Relaxed structures: NpPd3

One point defect at a time was put into NpPd3: Pd vacancy; Np vacancy; Pd interstitial. The perfect cell has 32 atoms. In each cell the atoms and the lattice relaxed.

A neutral Pd vacancy in NpPd3 (Pm-3m), 32-atom cell, spin-polarized, relaxed in PBEsol:
{"group": "P4/mmm", "cell": {"a": 8.108, "c": 8.172}, "sites": [["Np", "4j", 0.2561, 0.2561, 0], ["Np", "4k", 0.2489, 0.2489, 0.5], ["Pd", "1a", 0, 0, 0], ["Pd", "1b", 0, 0, 0.5], ["Pd", "1d", 0.5, 0.5, 0.5], ["Pd", "2e", 0, 0.5, 0.5], ["Pd", "2f", 0, 0.5, 0], ["Pd", "8s", 0, 0.25, 0.2468], ["Pd", "8t", 0.251, 0.5, 0.2491]]}

A neutral Np vacancy in NpPd3 (Pm-3m), 32-atom cell, spin-polarized, relaxed in PBEsol:
{"group": "Pm-3m", "cell": {"a": 8.068}, "sites": [["Np", "1b", 0.5, 0.5, 0.5], ["Np", "3c", 0, 0.5, 0.5], ["Np", "3d", 0, 0, 0.5], ["Pd", "12i", 0, 0.2461, 0.2461], ["Pd", "12j", 0.249, 0.249, 0.5]]}

A neutral Pd interstitial in NpPd3 (Pm-3m), 32-atom cell, spin-polarized, relaxed in PBEsol:
{"group": "Pm-3m", "cell": {"a": 8.264}, "sites": [["Np", "8g", 0.2448, 0.2448, 0.2448], ["Pd", "1a", 0, 0, 0], ["Pd", "6e", 0, 0, 0.3112], ["Pd", "6f", 0.2546, 0.5, 0.5], ["Pd", "12h", 0, 0.2667, 0.5]]}
